Relaxed structures: Bi

In pure Bi, a fraction x of the Bi atoms was replaced by As. Every composition used one cell of 8 atoms, and the atoms and the lattice relaxed.

Bi7As (R3m), relaxed in r2SCAN+D3(BJ) (VASP):
{"group": "R3m", "cell": {"a": 8.868, "c": 12.05}, "sites": [["As", "3a", 0, 0, 0.2764], ["Bi", "3a", 0, 0, 0.7357], ["Bi", "9b", 0.1673, 0.3346, 0.599], ["Bi", "9b", 0.1764, 0.3529, 0.0636]]}

Bi3As5 (R3m), relaxed in r2SCAN+D3(BJ) (VASP):
{"group": "R3m", "cell": {"a": 8.182, "c": 11.059}, "sites": [["As", "3a", 0, 0, 0.2648], ["As", "3a", 0, 0, 0.7176], ["As", "9b", 0.0247, 0.5124, 0.2721], ["Bi", "9b", 0.1673, 0.3346, 0.0671]]}

BiAs7 (R3m), relaxed in r2SCAN+D3(BJ) (VASP) (doubtful: it relaxed to a cell whose proportions differ from the given one's by over 8%):
{"group": "R3m", "cell": {"a": 7.648, "c": 11.56}, "sites": [["As", "3a", 0, 0, 0.7737], ["As", "9b", 0.0017, 0.5008, 0.2178], ["As", "9b", 0.1719, 0.3438, 0.1095], ["Bi", "3a", 0, 0, 0.2445]]}
